Computed properties of In3GaSb2As6 (P3m1)

In3GaSb2As6 was modelled from In3GaAl2As6 (P3m1; itself made from AlAs by substitution) by replacing Al by Sb.

Method
Our DFT code relaxed the cell in r2SCAN, with our DFT code's soft PAW datasets, plane waves to 500 eV, Gaussian smearing of 0.1 eV. A copy was also relaxed with PBEsol (our DFT code).

Computing times, on virtual CPUs of a shared AMD EPYC server
Method | k-points | One run
r2SCAN (our DFT code) | 8×8×2 | 94 s on 1 CPU
PBEsol (our DFT code) | 8×8×2 | 53 s on 1 CPU
MS-B86bl (VASP) | 8×8×2 | not given
r2SCAN+D4 (our DFT code) | 8×8×2 | 2.7 min on 4 CPUs
HSE06 (VASP) | 5×5×1 | not given
One run is the wall time to compute the 12-atom cell from scratch, at fixed geometry with those k-points, plus any analysis of its bands, orbitals and charges, which differs between methods.

The density of states is a broadened average over interpolated bands, and can be 20% or more from the value at the Fermi level itself.

Structure
data_In3GaSb2As6
_symmetry_space_group_name_H-M 'P3m1'
_symmetry_Int_Tables_number 156
_cell_length_a 4.576
_cell_length_b 4.576
_cell_length_c 18.995
_cell_angle_alpha 90
_cell_angle_beta 90
_cell_angle_gamma 120
loop_
_atom_site_label
_atom_site_fract_x
_atom_site_fract_y
_atom_site_fract_z
Sb1 0 0 0.0174
Sb2 0.3333 0.6667 0.1674
Ga1 0.6667 0.3333 0.85
As1 0.3333 0.6667 0.0269
As2 0.6667 0.3333 0.1812
As3 0 0 0.3615
As4 0.3333 0.6667 0.5409
As5 0.6667 0.3333 0.7202
As6 0 0 0.8786
In1 0.6667 0.3333 0.3234
In2 0 0 0.5018
In3 0.3333 0.6667 0.6807

Properties
Property | r2SCAN | PBEsol
Formation energy (eV/atom) | −0.095 | 0.019
Volume per atom (Å³) | 28.70 | 28.14
Bulk modulus (GPa) | n/a | 44
Density of states within 0.4 eV of E_F (states/eV per atom) | 0.16 | 0.17
Highest phonon at Γ (cm⁻¹) | 230 | 233

It has no band gap in r2SCAN. The machine-learned potential MACE-MPA-0 has no result, as it relaxes the crystal to another structure.

Stability
At 0 K, r2SCAN finds no imaginary vibration at the zone centre.